Relaxed structures: SrNiCuGa

In SrNiCuGa, every Ga atom was replaced by Al, Si or Zn. Each began in the structure of SrNiCuGa, and the atoms and the lattice relaxed within its symmetry.

SrNiCuGa (R3m), relaxed in rVV10 (VASP):
{"group": "R3m", "cell": {"a": 4.258, "c": 15.748}, "sites": [["Cu", "3a", 0, 0, 0.8085], ["Ga", "3a", 0, 0, 0.5094], ["Ni", "3a", 0, 0, 0.1895], ["Sr", "3a", 0, 0, 0.9995]]}

SrNiCuGa (R3m), relaxed in SCAN (VASP):
{"group": "R3m", "cell": {"a": 4.168, "c": 15.719}, "sites": [["Cu", "3a", 0, 0, 0.8135], ["Ga", "3a", 0, 0, 0.5066], ["Ni", "3a", 0, 0, 0.1866], ["Sr", "3a", 0, 0, 0.0002]]}

SrNiCuGa (R3m), relaxed in r2SCAN-L (VASP):
{"group": "R3m", "cell": {"a": 4.206, "c": 15.735}, "sites": [["Cu", "3a", 0, 0, 0.8108], ["Ga", "3a", 0, 0, 0.5085], ["Ni", "3a", 0, 0, 0.1879], ["Sr", "3a", 0, 0, 0.9997]]}

SrNiCuAl (R3m), relaxed in PBEsol (our DFT code):
{"group": "R3m", "cell": {"a": 4.19, "c": 15.671}, "sites": [["Al", "3a", 0, 0, 0.5064], ["Cu", "3a", 0, 0, 0.8122], ["Ni", "3a", 0, 0, 0.1876], ["Sr", "3a", 0, 0, 0.0007]]}

SrNiCuAl (R3m), relaxed in rVV10 (VASP):
{"group": "R3m", "cell": {"a": 4.253, "c": 15.879}, "sites": [["Al", "3a", 0, 0, 0.5074], ["Cu", "3a", 0, 0, 0.8093], ["Ni", "3a", 0, 0, 0.19], ["Sr", "3a", 0, 0, 0.0002]]}

SrNiCuAl (R3m), relaxed in SCAN (VASP):
{"group": "R3m", "cell": {"a": 4.168, "c": 15.953}, "sites": [["Al", "3a", 0, 0, 0.5061], ["Cu", "3a", 0, 0, 0.8124], ["Ni", "3a", 0, 0, 0.1877], ["Sr", "3a", 0, 0, 0.0007]]}

SrNiCuAl (R3m), relaxed in r2SCAN-L (VASP):
{"group": "R3m", "cell": {"a": 4.214, "c": 15.876}, "sites": [["Al", "3a", 0, 0, 0.4931], ["Cu", "3a", 0, 0, 0.1886], ["Ni", "3a", 0, 0, 0.8117], ["Sr", "3a", 0, 0, 0.9997]]}

SrNiCuSi (R3m), relaxed in PBEsol (our DFT code):
{"group": "R3m", "cell": {"a": 4.042, "c": 15.695}, "sites": [["Cu", "3a", 0, 0, 0.8099], ["Ni", "3a", 0, 0, 0.1886], ["Si", "3a", 0, 0, 0.5086], ["Sr", "3a", 0, 0, 0.9998]]}

SrNiCuSi (R3m), relaxed in rVV10 (VASP):
{"group": "R3m", "cell": {"a": 4.113, "c": 15.879}, "sites": [["Cu", "3a", 0, 0, 0.192], ["Ni", "3a", 0, 0, 0.8101], ["Si", "3a", 0, 0, 0.4904], ["Sr", "3a", 0, 0, 0.0006]]}

SrNiCuSi (R3m), relaxed in SCAN (VASP):
{"group": "R3m", "cell": {"a": 4.039, "c": 15.886}, "sites": [["Cu", "3a", 0, 0, 0.8109], ["Ni", "3a", 0, 0, 0.1878], ["Si", "3a", 0, 0, 0.5086], ["Sr", "3a", 0, 0, 0.9995]]}

SrNiCuSi (R3m), relaxed in r2SCAN-L (VASP):
{"group": "R3m", "cell": {"a": 4.076, "c": 15.828}, "sites": [["Cu", "3a", 0, 0, 0.8095], ["Ni", "3a", 0, 0, 0.1889], ["Si", "3a", 0, 0, 0.5092], ["Sr", "3a", 0, 0, 0.9994]]}

SrNiCuZn (R3m), relaxed in rVV10 (VASP):
{"group": "R3m", "cell": {"a": 4.258, "c": 15.671}, "sites": [["Cu", "3a", 0, 0, 0.8086], ["Ni", "3a", 0, 0, 0.1906], ["Sr", "3a", 0, 0, 0], ["Zn", "3a", 0, 0, 0.5077]]}

SrNiCuZn (R3m), relaxed in SCAN (VASP):
{"group": "R3m", "cell": {"a": 4.168, "c": 15.617}, "sites": [["Cu", "3a", 0, 0, 0.1864], ["Ni", "3a", 0, 0, 0.8133], ["Sr", "3a", 0, 0, 0.9996], ["Zn", "3a", 0, 0, 0.4938]]}

SrNiCuZn (R3m), relaxed in r2SCAN-L (VASP):
{"group": "R3m", "cell": {"a": 4.212, "c": 15.715}, "sites": [["Cu", "3a", 0, 0, 0.8112], ["Ni", "3a", 0, 0, 0.1888], ["Sr", "3a", 0, 0, 0.0002], ["Zn", "3a", 0, 0, 0.5068]]}

SrNiCuSi (R3m), held on the lattice of SrNiCuGa, relaxed in r2SCAN (our DFT code):
{"group": "R3m", "cell": {"a": 4.193, "c": 15.757}, "sites": [["Cu", "3a", 0, 0, 0.1866], ["Ni", "3a", 0, 0, 0.814], ["Si", "3a", 0, 0, 0.4925], ["Sr", "3a", 0, 0, 0]]}

SrNiCuSi (R3m), held on the lattice of SrNiCuGa, relaxed in PBEsol (our DFT code):
{"group": "R3m", "cell": {"a": 4.171, "c": 15.556}, "sites": [["Cu", "3a", 0, 0, 0.1875], ["Ni", "3a", 0, 0, 0.8133], ["Si", "3a", 0, 0, 0.4924], ["Sr", "3a", 0, 0, 0.9999]]}

SrNiCuSi (R3m), held on the lattice of SrNiCuGa, relaxed in rVV10 (VASP):
{"group": "R3m", "cell": {"a": 4.258, "c": 15.747}, "sites": [["Cu", "3a", 0, 0, 0.1896], ["Ni", "3a", 0, 0, 0.812], ["Si", "3a", 0, 0, 0.4913], ["Sr", "3a", 0, 0, 0.0003]]}

SrNiCuSi (R3m), held on the lattice of SrNiCuGa, relaxed in SCAN (VASP):
{"group": "R3m", "cell": {"a": 4.168, "c": 15.711}, "sites": [["Cu", "3a", 0, 0, 0.1872], ["Ni", "3a", 0, 0, 0.8137], ["Si", "3a", 0, 0, 0.4921], ["Sr", "3a", 0, 0, 0.0001]]}

SrNiCuSi (R3m), held on the lattice of SrNiCuGa, relaxed in r2SCAN-L (VASP):
{"group": "R3m", "cell": {"a": 4.207, "c": 15.738}, "sites": [["Cu", "3a", 0, 0, 0.812], ["Ni", "3a", 0, 0, 0.187], ["Si", "3a", 0, 0, 0.5082], ["Sr", "3a", 0, 0, 0.9997]]}
